Relaxed structures: Co3PO7

In Co3PO7, every Co atom was replaced by Mn, Ni or Rh. Each began in the structure of Co3PO7, and the atoms and the lattice relaxed within its symmetry.

Rh3PO7 (R3m), held on the lattice of Co3PO7, relaxed in PBEsol (VASP):
{"group": "R3m", "cell": {"a": 7.778, "c": 6.421}, "sites": [["O", "3a", 0, 0, 0.8371], ["O", "9b", 0.1831, 0.3662, 0.7552], ["O", "9b", 0.2177, 0.1089, 0.5455], ["P", "3a", 0, 0, 0.5873], ["Rh", "9b", 0.0943, 0.5471, 0.6826]]}
